Relaxed structures: ScZr4Ru5

Films of ScZr4Ru5 with (110) faces were cut to different thicknesses. Each has the bulk's composition, and bare surfaces. The in-plane lattice was held at the bulk's, and all atoms relaxed.

ScZr4Ru5 (P4/mmm), relaxed in PBEsol:
{"group": "P4/mmm", "cell": {"a": 3.222, "c": 16.097}, "sites": [["Ru", "1d", 0.5, 0.5, 0.5], ["Ru", "2h", 0.5, 0.5, 0.1012], ["Ru", "2h", 0.5, 0.5, 0.2998], ["Sc", "1a", 0, 0, 0], ["Zr", "2g", 0, 0, 0.1962], ["Zr", "2g", 0, 0, 0.3988]]}

The (110) surface of ScZr4Ru5 (P4/mmm), 4.6 Å film, relaxed in r2SCAN:
20
Lattice="16.2349 0 0 0 4.5976 0 0 0 15.2798" pbc="T T F"
Sc 0 2.299 6.527
Zr 3.231 2.299 6.489
Zr 6.491 2.299 6.486
Zr 9.744 2.299 6.486
Zr 13.004 2.299 6.489
Ru 1.706 0 6.697
Ru 4.893 0 6.7
Ru 8.117 0 6.699
Ru 11.342 0 6.7
Ru 14.529 0 6.697
Ru 1.706 2.299 8.583
Ru 4.893 2.299 8.58
Ru 8.117 2.299 8.581
Ru 11.342 2.299 8.58
Ru 14.529 2.299 8.583
Sc 0 0 8.753
Zr 3.231 0 8.791
Zr 6.491 0 8.794
Zr 9.744 0 8.794
Zr 13.004 0 8.791

The (110) surface of ScZr4Ru5 (P4/mmm), 4.6 Å film, relaxed in PBEsol:
20
Lattice="16.0975 0 0 0 4.5567 0 0 0 15.2798" pbc="T T F"
Sc 0 2.278 6.524
Zr 3.199 2.278 6.491
Zr 6.435 2.278 6.49
Zr 9.663 2.278 6.49
Zr 12.898 2.278 6.491
Ru 1.682 0 6.71
Ru 4.846 0 6.71
Ru 8.049 0 6.709
Ru 11.252 0 6.71
Ru 14.415 0 6.71
Ru 1.682 2.278 8.57
Ru 4.846 2.278 8.57
Ru 8.049 2.278 8.57
Ru 11.252 2.278 8.57
Ru 14.415 2.278 8.57
Sc 0 0 8.756
Zr 3.199 0 8.789
Zr 6.435 0 8.79
Zr 9.663 0 8.79
Zr 12.898 0 8.789

The (110) surface of ScZr4Ru5 (P4/mmm), 6.8 Å film, relaxed in r2SCAN:
30
Lattice="16.2349 0 0 0 4.5976 0 0 0 17.5596" pbc="T T F"
Sc 0 2.299 6.515
Zr 3.233 2.299 6.496
Zr 6.496 2.299 6.453
Zr 9.739 2.299 6.453
Zr 13.002 2.299 6.496
Ru 1.664 0 6.62
Ru 4.876 0 6.624
Ru 8.117 0 6.624
Ru 11.359 0 6.624
Ru 14.571 0 6.62
Sc 0 0 8.78
Zr 3.22 0 8.78
Zr 6.492 0 8.78
Zr 9.742 0 8.78
Zr 13.015 0 8.78
Ru 1.655 2.299 8.78
Ru 4.886 2.299 8.78
Ru 8.117 2.299 8.78
Ru 11.349 2.299 8.78
Ru 14.58 2.299 8.78
Ru 1.664 0 10.939
Ru 4.876 0 10.936
Ru 8.117 0 10.936
Ru 11.359 0 10.936
Ru 14.571 0 10.939
Sc 0 2.299 11.045
Zr 3.233 2.299 11.064
Zr 6.496 2.299 11.106
Zr 9.739 2.299 11.106
Zr 13.002 2.299 11.064

The (110) surface of ScZr4Ru5 (P4/mmm), 6.8 Å film, relaxed in PBEsol:
30
Lattice="16.0975 0 0 0 4.5567 0 0 0 17.5596" pbc="T T F"
Sc 0 2.278 6.52
Zr 3.2 2.278 6.509
Zr 6.44 2.278 6.466
Zr 9.657 2.278 6.466
Zr 12.898 2.278 6.509
Ru 1.646 0 6.64
Ru 4.834 0 6.639
Ru 8.049 0 6.639
Ru 11.263 0 6.639
Ru 14.451 0 6.64
Sc 0 0 8.78
Zr 3.193 0 8.78
Zr 6.438 0 8.78
Zr 9.66 0 8.78
Zr 12.904 0 8.78
Ru 1.638 2.278 8.78
Ru 4.844 2.278 8.78
Ru 8.049 2.278 8.78
Ru 11.253 2.278 8.78
Ru 14.46 2.278 8.78
Ru 1.646 0 10.92
Ru 4.834 0 10.92
Ru 8.049 0 10.92
Ru 11.263 0 10.92
Ru 14.451 0 10.92
Sc 0 2.278 11.04
Zr 3.2 2.278 11.051
Zr 6.44 2.278 11.093
Zr 9.657 2.278 11.093
Zr 12.898 2.278 11.051

The (110) surface of ScZr4Ru5 (P4/mmm), 9.1 Å film, relaxed in r2SCAN:
40
Lattice="16.2349 0 0 0 4.5976 0 0 0 19.8393" pbc="T T F"
Zr 6.49 2.299 6.437
Zr 9.745 2.299 6.437
Sc 0 2.299 6.537
Zr 3.239 2.299 6.484
Zr 12.996 2.299 6.484
Ru 1.67 0 6.643
Ru 4.875 0 6.646
Ru 8.117 0 6.647
Ru 11.36 0 6.646
Ru 14.565 0 6.643
Zr 6.488 0 8.75
Zr 9.747 0 8.75
Ru 4.881 2.299 8.749
Ru 8.117 2.299 8.75
Ru 11.354 2.299 8.749
Sc 0 0 8.779
Zr 3.207 0 8.76
Zr 13.027 0 8.76
Ru 1.65 2.299 8.762
Ru 14.585 2.299 8.762
Ru 1.65 0 11.077
Ru 4.881 0 11.091
Ru 8.117 0 11.09
Ru 11.354 0 11.091
Ru 14.585 0 11.077
Sc 0 2.299 11.06
Zr 3.207 2.299 11.079
Zr 6.488 2.299 11.089
Zr 9.747 2.299 11.089
Zr 13.027 2.299 11.079
Ru 1.67 2.299 13.196
Ru 4.875 2.299 13.194
Ru 8.117 2.299 13.193
Ru 11.36 2.299 13.194
Ru 14.565 2.299 13.196
Sc 0 0 13.302
Zr 3.239 0 13.356
Zr 6.49 0 13.402
Zr 9.745 0 13.402
Zr 12.996 0 13.356

The (110) surface of ScZr4Ru5 (P4/mmm), 9.1 Å film, relaxed in PBEsol:
40
Lattice="16.0975 0 0 0 4.5567 0 0 0 19.8393" pbc="T T F"
Zr 3.205 2.278 6.507
Zr 6.433 2.278 6.461
Zr 9.664 2.278 6.461
Zr 12.893 2.278 6.507
Sc 0 2.278 6.551
Ru 1.652 0 6.674
Ru 4.832 0 6.67
Ru 8.049 0 6.671
Ru 11.265 0 6.67
Ru 14.445 0 6.674
Sc 0 0 8.788
Zr 3.181 0 8.771
Zr 6.433 0 8.76
Zr 9.665 0 8.76
Zr 12.917 0 8.771
Ru 1.632 2.278 8.768
Ru 4.838 2.278 8.754
Ru 8.049 2.278 8.755
Ru 11.259 2.278 8.754
Ru 14.465 2.278 8.768
Ru 1.632 0 11.071
Ru 4.838 0 11.085
Ru 8.049 0 11.084
Ru 11.259 0 11.085
Ru 14.465 0 11.071
Sc 0 2.278 11.051
Zr 3.181 2.278 11.068
Zr 6.433 2.278 11.079
Zr 9.665 2.278 11.079
Zr 12.917 2.278 11.068
Ru 1.652 2.278 13.165
Ru 4.832 2.278 13.17
Ru 8.049 2.278 13.169
Ru 11.265 2.278 13.17
Ru 14.445 2.278 13.165
Sc 0 0 13.289
Zr 3.205 0 13.332
Zr 12.893 0 13.332
Zr 6.433 0 13.378
Zr 9.664 0 13.378
